Relaxed structures: Cr2TiZr2N5

In Cr2TiZr2N5, every Cr atom was replaced by V, Nb or Mo. Each began in the structure of Cr2TiZr2N5, and the atoms and the lattice relaxed within its symmetry.

V2TiZr2N5 (R3m), relaxed in PBEsol (Quantum ESPRESSO):
{"group": "R3m", "cell": {"a": 3.056, "c": 36.829}, "sites": [["N", "3a", 0, 0, 0.0039], ["N", "3a", 0, 0, 0.2022], ["N", "3a", 0, 0, 0.4012], ["N", "3a", 0, 0, 0.5966], ["N", "3a", 0, 0, 0.7958], ["Ti", "3a", 0, 0, 0.7034], ["V", "3a", 0, 0, 0.0985], ["V", "3a", 0, 0, 0.8996], ["Zr", "3a", 0, 0, 0.2997], ["Zr", "3a", 0, 0, 0.4991]]}

Nb2TiZr2N5 (R3m), unstable to distortion according to a learned potential, relaxed in PBEsol (Quantum ESPRESSO):
{"group": "R3m", "cell": {"a": 3.119, "c": 38.261}, "sites": [["N", "3a", 0, 0, 0.2024], ["N", "3a", 0, 0, 0.3997], ["N", "3a", 0, 0, 0.6022], ["N", "3a", 0, 0, 0.7995], ["N", "3a", 0, 0, 0.9964], ["Nb", "3a", 0, 0, 0.0996], ["Nb", "3a", 0, 0, 0.9024], ["Ti", "3a", 0, 0, 0.2987], ["Zr", "3a", 0, 0, 0.5007], ["Zr", "3a", 0, 0, 0.6983]]}

Mo2TiZr2N5 (R3m), unstable to distortion according to a learned potential, relaxed in PBEsol (Quantum ESPRESSO):
{"group": "R3m", "cell": {"a": 3.107, "c": 37.533}, "sites": [["Mo", "3a", 0, 0, 0.1005], ["Mo", "3a", 0, 0, 0.9012], ["N", "3a", 0, 0, 0.2022], ["N", "3a", 0, 0, 0.4009], ["N", "3a", 0, 0, 0.6012], ["N", "3a", 0, 0, 0.7999], ["N", "3a", 0, 0, 0.9962], ["Ti", "3a", 0, 0, 0.2984], ["Zr", "3a", 0, 0, 0.5009], ["Zr", "3a", 0, 0, 0.6987]]}

Nb2TiZr2N5 (R3m), held on the lattice of Cr2TiZr2N5, relaxed in r2SCAN (VASP):
{"group": "R3m", "cell": {"a": 3.11, "c": 36.863}, "sites": [["N", "3a", 0, 0, 0.0035], ["N", "3a", 0, 0, 0.2003], ["N", "3a", 0, 0, 0.3975], ["N", "3a", 0, 0, 0.6006], ["N", "3a", 0, 0, 0.7975], ["Nb", "3a", 0, 0, 0.0974], ["Nb", "3a", 0, 0, 0.9006], ["Ti", "3a", 0, 0, 0.7018], ["Zr", "3a", 0, 0, 0.3016], ["Zr", "3a", 0, 0, 0.4992]]}

Nb2TiZr2N5 (R3m), held on the lattice of Cr2TiZr2N5, relaxed in PBEsol (Quantum ESPRESSO):
{"group": "R3m", "cell": {"a": 3.096, "c": 35.758}, "sites": [["N", "3a", 0, 0, 0.2027], ["N", "3a", 0, 0, 0.3995], ["N", "3a", 0, 0, 0.6025], ["N", "3a", 0, 0, 0.7995], ["N", "3a", 0, 0, 0.9963], ["Nb", "3a", 0, 0, 0.0994], ["Nb", "3a", 0, 0, 0.9028], ["Ti", "3a", 0, 0, 0.2982], ["Zr", "3a", 0, 0, 0.5009], ["Zr", "3a", 0, 0, 0.6982]]}
